Relaxed structures: Li2CoSnS4

One point defect at a time was put into Li2CoSnS4: Sn-on-Li antisite (site 1 of 2); S vacancy (site 1 of 4); Sn vacancy. The perfect cell has 32 atoms. Its lattice was held, and the atoms relaxed.

A neutral Sn-on-Li antisite (site 1 of 2) in Li2CoSnS4 (Pc), 32-atom cell, spin-polarized, relaxed in HSE06:
32
Lattice="-6.3845 6.7433 -0.0014 6.3845 6.7433 0.0014 6.3845 0 -7.9664" pbc="T T T"
S 7.299 1.392 -7.965
Li 6.146 5.736 -7.906
Co 3.249 8.005 -7.866
S 7.145 7.981 -7.863
Sn 6.646 12.307 -7.883
S 3.896 2.115 -6.008
Sn 6.289 2.246 -5.959
Li 3.319 4.436 -5.962
S 7.019 4.536 -5.98
Li 3.099 11.236 -5.981
S 3.94 8.981 -5.92
Sn 6.314 8.899 -5.801
S 0.976 4.286 -5.426
Co 6.278 5.557 -4.062
S 0.7 7.801 -4.026
Li 3.13 7.87 -3.968
S 4.021 12.341 -3.999
Li 3.141 1.116 -3.926
Co -0.046 5.61 -3.86
S 3.962 5.616 -3.945
S 7.103 7.693 -3.893
S 0.784 11.101 -2.323
Sn 3.202 11.214 -2.059
Li -0.027 2.343 -2.012
Sn 3.087 4.498 -2.009
Li -0.148 8.899 -1.998
S 0.679 4.676 -1.888
S 3.932 8.933 -1.933
S -2.546 8.997 -1.94
S -2.733 5.707 -0.061
S 3.843 5.724 -0.041
Co 3.1 7.936 -0.011

A neutral Sn-on-Li antisite (site 1 of 2) in Li2CoSnS4 (Pc), 32-atom cell, spin-polarized, relaxed in PBEsol:
32
Lattice="-6.2994 6.6526 -0.0015 6.2994 6.6526 0.0015 6.2992 0 -7.8536" pbc="T T T"
S 7.213 1.203 -7.82
Li 6.071 5.75 -7.81
S 10.099 5.741 -7.834
Co 3.139 7.847 -7.798
S 7.164 7.923 -7.785
Sn 6.469 11.971 -7.802
S 3.773 2.08 -5.955
Li 3.264 4.394 -5.884
S 6.93 4.539 -5.916
S 3.798 8.822 -5.929
Li 3.05 11.119 -5.877
Sn 6.19 2.216 -5.814
Sn 6.227 8.841 -5.748
S 0.915 4.398 -5.311
Co 6.209 5.534 -4.091
S 4.083 12.182 -3.975
Li 3.102 1.063 -3.885
S 4.005 5.522 -3.911
S 0.709 7.639 -3.883
Li 3.113 7.741 -3.887
S 6.989 7.574 -3.838
Co -0.008 5.565 -3.743
S 0.699 10.999 -2.436
Sn 3.137 11.055 -2.068
Li -0.017 2.267 -1.952
Sn 3.054 4.451 -1.954
Li -0.109 8.788 -1.951
S 0.623 4.595 -1.861
S -2.503 8.799 -1.83
S 3.887 8.756 -1.83
S -2.686 5.685 -0.04
Co 3.084 7.825 -0.003

A neutral Sn-on-Li antisite (site 1 of 2) in Li2CoSnS4 (Pc), 32-atom cell, spin-polarized, relaxed in r2SCAN:
32
Lattice="-6.3682 6.7108 -0.0006 6.3682 6.7108 0.0006 6.3692 0 -7.9409" pbc="T T T"
S 7.292 1.228 -7.912
Li 6.161 5.747 -7.895
S 7.157 7.995 -7.86
Sn 6.496 12.12 -7.88
Co 3.217 7.941 -7.828
S 3.854 2.107 -6
Li 3.323 4.443 -5.951
S 6.999 4.509 -5.983
Sn 6.264 2.199 -5.923
S 3.902 8.949 -5.93
Li 3.072 11.217 -5.937
Sn 6.303 8.898 -5.791
S 0.962 4.354 -5.404
Co 6.282 5.538 -4.104
S 0.706 7.734 -3.97
S 4.069 12.297 -4.001
Li 3.141 1.104 -3.912
S 4.006 5.587 -3.933
S 7.084 7.644 -3.901
Li 3.132 7.829 -3.942
Co -0.025 5.586 -3.817
S 0.789 11.082 -2.396
Sn 3.213 11.174 -2.061
Li -0.01 2.27 -1.975
Sn 3.077 4.484 -1.999
Li -0.138 8.881 -2
S 0.658 4.623 -1.888
S -2.547 8.929 -1.88
S 3.933 8.873 -1.896
S -2.675 5.715 -0.051
S 3.766 5.759 -0.012
Co 3.081 7.932 -0.012

A neutral S vacancy (site 1 of 4) in Li2CoSnS4 (Pc), 32-atom cell, spin-polarized, relaxed in HSE06:
31
Lattice="-6.3845 6.7433 -0.0014 6.3845 6.7433 0.0014 6.3845 0 -7.9664" pbc="T T T"
S 7.194 1.154 -7.878
Li 6.274 5.645 -7.861
Co 3.159 7.85 -7.917
S 7.17 7.92 -7.885
Li 3.078 11.092 -6.243
S 3.891 2.126 -5.984
Li 3.091 4.48 -6.024
Sn 6.295 2.175 -5.915
S 7.096 4.444 -5.852
S 3.885 8.867 -5.935
Sn 6.289 8.927 -5.904
S 0.565 4.499 -5.808
S 3.974 5.538 -3.957
S 7.097 7.764 -3.964
Li 3.079 1.37 -3.887
Co 6.34 5.542 -3.932
S 0.583 7.727 -3.925
Li 3.111 7.83 -3.851
Co -0.065 5.506 -3.834
Sn 3.435 11.478 -2.303
S 0.916 11.381 -2.065
Sn 3.157 4.533 -1.955
Li -0.109 2.192 -1.93
S 0.731 4.537 -1.931
S 3.883 9.049 -1.913
Li 0.063 9.129 -1.931
S -2.436 9.008 -1.842
S -2.505 5.666 -0.025
S 3.929 5.739 -0.03
Co 3.133 7.965 -0.032
Li 0.044 12.345 -0.035

A neutral S vacancy (site 1 of 4) in Li2CoSnS4 (Pc), 32-atom cell, spin-polarized, relaxed in PBEsol:
31
Lattice="-6.2994 6.6526 -0.0015 6.2994 6.6526 0.0015 6.2992 0 -7.8536" pbc="T T T"
S 7.177 1.126 -7.785
Co 3.111 7.75 -7.829
S 7.158 7.842 -7.808
Li 6.239 5.606 -7.709
Li 3.138 10.979 -6.109
S 3.765 2.112 -5.986
Li 2.967 4.459 -5.934
S 3.763 8.675 -5.898
Sn 6.194 2.149 -5.827
Sn 6.192 8.805 -5.806
S 7.05 4.43 -5.707
S 0.432 4.52 -5.609
S 4.028 5.451 -3.944
Co 6.296 5.475 -3.897
S 7.029 7.579 -3.885
Li 3.13 1.252 -3.845
S 0.466 7.507 -3.828
Li 3.001 7.654 -3.807
Co -0.26 5.415 -3.694
Sn 3.504 11.34 -2.309
S 0.954 11.277 -2.105
Li -0.076 2.128 -1.915
S 0.632 4.492 -1.917
Sn 3.09 4.476 -1.947
S 3.831 8.891 -1.875
Li 0.085 9.023 -1.928
S -2.385 8.844 -1.754
Co 3.091 7.869 -0.063
S -2.459 5.662 -0.028
S 3.87 5.767 -0.039
Li 0.047 12.184 -0.03

A neutral S vacancy (site 1 of 4) in Li2CoSnS4 (Pc), 32-atom cell, spin-polarized, relaxed in r2SCAN:
31
Lattice="-6.3682 6.7108 -0.0006 6.3682 6.7108 0.0006 6.3692 0 -7.9409" pbc="T T T"
S 7.21 1.154 -7.859
Co 3.148 7.818 -7.896
S 7.19 7.894 -7.869
Li 6.272 5.633 -7.826
Li 3.105 11.07 -6.187
S 3.86 2.111 -5.995
Li 3.063 4.471 -6.006
Sn 6.274 2.168 -5.896
S 3.854 8.804 -5.936
Sn 6.271 8.881 -5.88
S 7.088 4.447 -5.807
S 0.534 4.507 -5.75
S 4.002 5.503 -3.958
Li 3.104 1.3 -3.878
Co 6.331 5.517 -3.926
S 0.556 7.65 -3.902
S 7.084 7.694 -3.942
Co -0.1 5.473 -3.798
Li 3.088 7.769 -3.843
Sn 3.442 11.434 -2.319
S 0.909 11.337 -2.082
Sn 3.146 4.509 -1.954
Li -0.101 2.166 -1.93
S 0.705 4.523 -1.935
S 3.867 8.997 -1.895
Li 0.06 9.076 -1.93
S -2.43 8.94 -1.812
S -2.501 5.67 -0.035
S 3.916 5.753 -0.036
Co 3.125 7.932 -0.042
Li 0.042 12.297 -0.032

A neutral Sn vacancy in Li2CoSnS4 (Pc), 32-atom cell, spin-polarized, relaxed in HSE06:
31
Lattice="-6.3845 6.7433 -0.0014 6.3845 6.7433 0.0014 6.3845 0 -7.9664" pbc="T T T"
S 10.286 5.701 -7.964
Co 3.151 7.895 -7.959
S 7.209 1.203 -7.915
Li 6.36 5.67 -7.926
S 7.213 7.946 -7.925
Li 6.371 12.407 -7.915
S 3.953 5.894 -7.782
S 3.919 2.144 -5.99
Li 3.177 4.473 -5.972
S 3.915 8.944 -5.991
Sn 6.314 8.958 -5.951
Sn 6.327 2.225 -5.935
S 0.739 4.485 -5.87
S 7.108 4.498 -5.864
Li 3.208 11.276 -5.922
Co -0.126 5.497 -3.987
S 3.985 5.567 -3.954
S 0.657 7.73 -4.012
Li 3.104 7.823 -3.992
S 7.087 7.768 -4.006
Li 3.158 1.069 -3.912
Co 6.354 5.569 -3.939
S 4.143 12.345 -3.938
S 0.455 11.336 -2.057
Li -0.025 2.285 -1.981
S 0.724 4.608 -2.023
Sn 3.139 4.555 -1.96
Li -0.06 8.977 -2.007
S 3.951 8.711 -1.908
S -2.522 9.003 -1.89
Co 3.171 7.952 -0.008

A neutral Sn vacancy in Li2CoSnS4 (Pc), 32-atom cell, spin-polarized, relaxed in PBEsol:
31
Lattice="-6.2994 6.6526 -0.0015 6.2994 6.6526 0.0015 6.2992 0 -7.8536" pbc="T T T"
S 7.208 1.287 -7.851
Li 6.117 5.572 -7.826
S 7.209 7.748 -7.773
Co 9.429 7.77 -7.834
Li 3.112 4.376 -6.029
S 3.778 8.848 -5.96
S 3.763 2.007 -5.911
Sn 6.209 8.848 -5.862
Sn 6.21 2.169 -5.825
S 0.692 4.495 -5.766
Li 3.141 11.224 -5.81
S 6.95 4.493 -5.744
S 3.976 5.459 -4.021
Co -0.109 5.412 -3.902
Co 6.228 5.529 -3.879
S 0.639 7.534 -3.909
S 6.918 7.64 -3.861
Li 3.084 7.728 -3.905
Li 3.128 0.899 -3.751
S 4.108 11.987 -3.729
S 0.608 11.201 -2.161
S 0.733 4.558 -2.019
Li -0.235 2.266 -1.919
Sn 3.173 4.537 -1.946
Li 0.128 8.876 -1.948
S 3.64 8.696 -1.754
S -2.374 8.872 -1.793
Li 0.256 12.281 -0.067
S -2.587 5.807 -0.012
S 4.013 5.82 -0.023
Co -3.151 7.822 -0.007

A neutral Sn vacancy in Li2CoSnS4 (Pc), 32-atom cell, spin-polarized, relaxed in r2SCAN:
31
Lattice="-6.3682 6.7108 -0.0006 6.3682 6.7108 0.0006 6.3692 0 -7.9409" pbc="T T T"
S 7.245 1.228 -7.889
Li 6.28 5.649 -7.905
S 10.268 5.659 -7.915
S 3.851 5.839 -7.901
S 7.284 7.88 -7.874
S 3.876 2.106 -6.012
Li 3.167 4.47 -6.023
S 3.88 8.874 -6.007
Sn 6.295 8.928 -5.95
Sn 6.302 2.208 -5.897
Li 3.159 11.21 -5.859
S 0.716 4.503 -5.844
S 7.052 4.507 -5.805
Co -0.141 5.476 -3.961
S 4.005 5.53 -3.977
S 0.659 7.666 -3.973
S 7.02 7.732 -3.962
Li 3.143 0.999 -3.899
Co 6.347 5.558 -3.868
Li 3.134 7.81 -3.907
S 4.138 12.221 -3.872
S 0.561 11.286 -2.112
Sn 3.157 4.527 -1.978
S 0.733 4.584 -2.036
Li 0.017 8.94 -1.975
Li -0.135 2.271 -1.939
S -2.481 8.929 -1.868
S 3.789 8.89 -1.808
Co 3.253 7.868 -0.068
Co -3.189 7.823 -0.01
Li 0.045 12.355 -0.008
